Relaxed structures: Cu2CdSnS4

In Cu2CdSnS4, one Cd atom in 4 was replaced by Sr or Gd. All runs used one cell of 32 atoms, in which the atoms and the lattice relaxed.

Sr substituting for Cd in Cu2CdSnS4 (I-42m), 1 in 4, relaxed in PBEsol:
{"group": "I-4m2", "cell": {"a": 7.953, "c": 21.419}, "sites": [["Cd", "2b", 0, 0, 0.5], ["Cd", "2c", 0, 0.5, 0.25], ["Cd", "2d", 0, 0.5, 0.75], ["Cu", "16j", 0.2434, 0.248, 0.6263], ["S", "8i", 0, 0.2387, 0.3184], ["S", "8i", 0, 0.2463, 0.8219], ["S", "8i", 0, 0.258, 0.5696], ["S", "8i", 0, 0.2751, 0.0792], ["Sn", "4e", 0, 0, 0.2471], ["Sn", "4f", 0, 0.5, 0.003], ["Sr", "2a", 0, 0, 0]]}

Gd substituting for Cd in Cu2CdSnS4 (I-42m), 1 in 4, spin-polarized, relaxed in PBEsol:
{"group": "I-4m2", "cell": {"a": 7.908, "c": 21.605}, "sites": [["Cd", "2b", 0, 0, 0.5], ["Cd", "2c", 0, 0.5, 0.25], ["Cd", "2d", 0, 0.5, 0.75], ["Cu", "16j", 0.2471, 0.2501, 0.6259], ["Gd", "2a", 0, 0, 0], ["S", "8i", 0, 0.2437, 0.32], ["S", "8i", 0, 0.2444, 0.8204], ["S", "8i", 0, 0.2521, 0.5719], ["S", "8i", 0, 0.2627, 0.0748], ["Sn", "4e", 0, 0, 0.2498], ["Sn", "4f", 0, 0.5, 0.5013]]}
